Relaxed structures: AlP

In AlP, every Al atom was replaced by B, Ga or In. Each began in the structure of AlP, and the atoms and the lattice relaxed within its symmetry.

GaP (P63mc), held on the lattice of AlP, relaxed in PBEsol (Quantum ESPRESSO):
{"group": "P6_3mc", "cell": {"a": 3.859, "c": 6.336}, "sites": [["Ga", "2b", "1/3", "2/3", 0.0002], ["P", "2b", "1/3", "2/3", 0.3748]]}
